Crystal record: Mg3Sc3Au2 (P-62m)

This crystal was built from Mg3Sc3Rh2 (P-62m) by replacing Rh by Au.

The geometry is from r2SCAN (our DFT code, 500 eV cutoff) under symmetry constraints. Values from the hybrid HSE06 (our DFT code), PBEsol (our DFT code) and the machine-learned potential PET-OMat-S follow a separate relaxation.

Computing times, on virtual CPUs of a shared AMD EPYC server
Method | k-points | One run
r2SCAN (our DFT code) | 6×6×12 | 59 s on 1 CPU
PBEsol (our DFT code) | 6×6×12 | 57 s on 1 CPU
MS-PBEl (VASP) | 6×6×12 | not given
r2SCAN+rVV10 (VASP) | 6×6×12 | not given
HSE06 (our DFT code) | 5×5×10 | 66 s on 6 CPUs
PET-OMat-S | n/a | under 1 s on 1 CPU
One run is the wall time to compute the 8-atom cell from scratch, at fixed geometry with those k-points, plus any analysis of its bands, orbitals and charges, which differs between methods.

HSE06 tends to make a metal's bands too wide and its moments too large, so a GGA is often nearer to measurement. The density of states is a broadened average over interpolated bands, and can be 20% or more from the value at the Fermi level itself.

The crystal is hexagonal, P-62m (No. 189), with a = 7.594 Å, c = 3.436 Å. Its sites are Mg 3g (0, 0.7684, 1/2); Sc 3f (0, 0.4243, 0); Au 2d (1/3, 2/3, 1/2).

Property | Method and value
Formation energy (eV/atom) | r2SCAN gives −0.494, HSE06 gives −0.471, PBEsol gives −0.466, PET-OMat-S gives −0.465
Volume per atom (Å³) | r2SCAN gives 21.45, HSE06 gives 21.63, PBEsol gives 20.97, PET-OMat-S gives 21.72
Bulk modulus (GPa) | PBEsol gives 73, PET-OMat-S gives 67
Density of states at E_F (states/eV per atom) | r2SCAN gives 0.75, HSE06 gives 0.62, PBEsol gives 0.81
Shear modulus (GPa) | PBEsol gives 21, PET-OMat-S gives 27
Debye temperature from elasticity (K) | PBEsol gives 230, PET-OMat-S gives 260
Highest phonon at Γ (cm⁻¹) | HSE06 gives 269, PBEsol gives 273, PET-OMat-S gives 258

It has no band gap in r2SCAN, and the states at the Fermi level are mainly Sc d. It has none in HSE06 either.

At 0 K, PBEsol finds an imaginary vibration in a supercell of 128 atoms, which may only come from too few k-points, though HSE06 finds no imaginary vibration at the zone centre.